Computed properties of YNiSn (F-43m)

YNiSn was derived from UNiSn (F-43m) by replacing U by Y.

The geometry is from PBEsol (our DFT code, 420 eV cutoff) under symmetry constraints. Single-point runs followed with the hybrid HSE06 (VASP) and r2SCAN+SOC (VASP). Values from the machine-learned potential SevenNet-l3i5 follow a separate relaxation.

Computing times, on virtual CPUs of a shared AMD EPYC server
Method | k-points | One run
PBEsol (our DFT code) | 10×10×10 | 18 s on 1 CPU
v2-sregTM (VASP) | 10×10×10 | not given
r2SCAN (VASP) | 10×10×10 | not given
r2SCAN+SOC (VASP) | 10×10×10 | not given
HSE06 (VASP) | 10×10×10 | not given
SevenNet-l3i5 | n/a | under 1 s on 1 CPU
PBEsol+DMFT (w2dynamics) | 16×16×16 | not given
One run is the wall time to compute the 3-atom cell from scratch, at fixed geometry with those k-points, plus any analysis of its bands, orbitals and charges, which differs between methods. HSE06 (VASP) takes its exact exchange from every second k-point along each axis. DMFT's k-points and times are for primitive cells, which can have fewer atoms, and one run covers its bands and all the iterations of its loop.

The properties listed below are for a state with no moment on Ni. The Fermi velocity is from interpolated bands, which at times puts it 10 to 20% too low. HSE06 tends to make a metal's bands too wide and its moments too large, so a GGA is often nearer to measurement. The density of states is a broadened average over interpolated bands, and can be 20% or more from the value at the Fermi level itself.

The crystal is cubic (F-43m). Its primitive cell in POSCAR format:
YNiSn
1.0
0 3.1679 3.1679
3.1679 0 3.1679
3.1679 3.1679 0
Ni Sn Y
1 1 1
Direct
0.75 0.75 0.75
0.5 0.5 0.5
0 0 0

Property | Method and value
Formation energy (eV/atom) | PBEsol gives −0.644, SevenNet-l3i5 gives −0.627
Volume per atom (Å³) | PBEsol gives 21.19, SevenNet-l3i5 gives 22.51
Bulk modulus (GPa) | PBEsol gives 92, SevenNet-l3i5 gives 73
Density of states at E_F (states/eV per atom) | PBEsol gives 1.50, HSE06 gives 0.97, r2SCAN+SOC gives 1.35
Shear modulus (GPa) | PBEsol gives 30, SevenNet-l3i5 gives 24
Debye temperature from elasticity (K) | PBEsol gives 250, SevenNet-l3i5 gives 228
Highest phonon at Γ (cm⁻¹) | PBEsol gives 181, SevenNet-l3i5 gives 149
Mean Fermi velocity (10⁵ m/s) | PBEsol gives 1.9, HSE06 gives 3.3

It has no band gap in PBEsol, and the states at the Fermi level are mainly Sn p, Y d and Ni d. It has none in HSE06 either. Dynamical mean-field theory (PBEsol+DMFT in w2dynamics; U = 8.5 eV and J = 0.93 eV on Ni d) describes the paramagnet at 600 K. Such results depend on U and J. The paramagnet is a Fermi liquid. It has a mass enhancement of 1.2 and no large unscreened d moment.

A sample of this composition has been made, with a cell that fits Pnma (Höting et al., 2014).

At 0 K, PBEsol finds no imaginary vibration at the zone centre.